Computed properties of V3Nb5 (P4/mmm)

V3Nb5 was derived from V3Mo5 (P4/mmm) by replacing Mo by Nb.

Structure relaxed by r2SCAN in our DFT code. Relaxed separately: the hybrid HSE06 (our DFT code), PBEsol (our DFT code) and the machine-learned potential PET-OMat-S.

Computing times, on virtual CPUs of a shared AMD EPYC server
Method | k-points | One run
r2SCAN (our DFT code) | 12×12×3 | 45 s on 1 CPU
PBEsol (our DFT code) | 12×12×3 | 29 s on 1 CPU
r2SCAN+rVV10+SOC (our DFT code) | 12×12×3 | 58 s on 2 CPUs
OFR2 (VASP) | 12×12×3 | not given
HSE06 (our DFT code) | 10×10×3 | 43 s on 6 CPUs
PET-OMat-S | n/a | under 1 s on 1 CPU
One run is the wall time to compute the 8-atom cell from scratch, at fixed geometry with those k-points, plus any analysis of its bands, orbitals and charges, which differs between methods.

A machine-learned potential finds that this structure, once disturbed, distorts and gains at least 6 meV per atom. HSE06 tends to make a metal's bands too wide and its moments too large, so a GGA is often nearer to measurement. The density of states is a broadened average over interpolated bands, and can be 20% or more from the value at the Fermi level itself.

The crystal is tetragonal (P4/mmm). Its primitive cell in extended XYZ format, in Å:
8
Lattice="3.1829 0 0 0 3.1829 0 0 0 12.8543" pbc="T T T"
V 0 0 0
V 1.591 1.591 4.839
V 1.591 1.591 8.015
Nb 0 0 6.427
Nb 0 0 3.317
Nb 0 0 9.537
Nb 1.591 1.591 1.556
Nb 1.591 1.591 11.299

Property | Method and value
Formation energy (eV/atom) | r2SCAN gives 0.049, HSE06 gives 0.054, PBEsol gives 0.046, PET-OMat-S gives 0.059
Volume per atom (Å³) | r2SCAN gives 16.28, HSE06 gives 16.08, PBEsol gives 15.83, PET-OMat-S gives 16.55
Bulk modulus (GPa) | PBEsol gives 184
Density of states at E_F (states/eV per atom) | r2SCAN gives 1.60, HSE06 gives 1.32, PBEsol gives 1.62
Highest phonon at Γ (cm⁻¹) | HSE06 gives 235, PBEsol gives 243, PET-OMat-S gives 234

It has no band gap in r2SCAN, and the states at the Fermi level are mainly V d and Nb d. It has none in HSE06 either.

At 0 K, PBEsol finds a vibration that is very soft or unstable. In r2SCAN it is unstable against its elements.